Ca2Pd2Ru2Si3Ge (C2)

This crystal was derived from CaPdRuGe2 (I-4m2) by replacing 75% of the Ge by Si in an ordered pattern.

How was it computed?
Our DFT code relaxed the cell in r2SCAN, with our DFT code's soft PAW datasets, plane waves to 500 eV, Gaussian smearing of 0.1 eV. That geometry also served for AM05 (VASP). A copy was also relaxed with PBEsol (our DFT code) and the machine-learned potential PET-OMat-S.

Computing times, on virtual CPUs of a shared AMD EPYC server
Method | k-points | One run
r2SCAN (our DFT code) | 6×6×6 | 2.1 min on 1 CPU
PBEsol (our DFT code) | 6×6×6 | 78 s on 1 CPU
AM05 (VASP) | 6×6×6 | not given
PET-OMat-S | n/a | under 1 s on 1 CPU
One run is the wall time to compute the 10-atom cell from scratch, at fixed geometry with those k-points, plus any analysis of its bands, orbitals and charges, which differs between methods.

The density of states is a broadened average over interpolated bands, and can be 20% or more from the value at the Fermi level itself.

Where are the atoms?
The crystal is monoclinic, C2 (No. 5), with a = 5.807 Å, b = 10.197 Å, c = 5.809 Å, β = 90.2°. Its sites are Ca 2a (0, 0.9993, 0), 2b (0, 0.5007, 1/2); Si 2b (0, 0.8684, 1/2), 2a (0, 0.3768, 0), 2a (0, 0.6274, 0); Ge 2b (0, 0.1183, 1/2); Ru 4c (0.250, 0.2516, 0.247); Pd 4c (0.250, 0.7529, 0.247).

What does the calculation predict?
Property | Method and value
Formation energy (eV/atom) | r2SCAN gives −0.780, PBEsol gives −0.770, PET-OMat-S gives −0.722
Volume per atom (Å³) | r2SCAN gives 17.20, PBEsol gives 16.89, PET-OMat-S gives 17.52
Bulk modulus (GPa) | PBEsol gives 125, PET-OMat-S gives 110
Density of states within 0.4 eV of E_F (states/eV per atom) | r2SCAN gives 0.37, PBEsol gives 0.40, AM05 gives 0.42
Shear modulus (GPa) | PBEsol gives 73, PET-OMat-S gives 63
Debye temperature from elasticity (K) | PBEsol gives 436, PET-OMat-S gives 405

It has no band gap in r2SCAN.

What is known of its stability?
At 0 K, r2SCAN finds no imaginary vibration at the zone centre.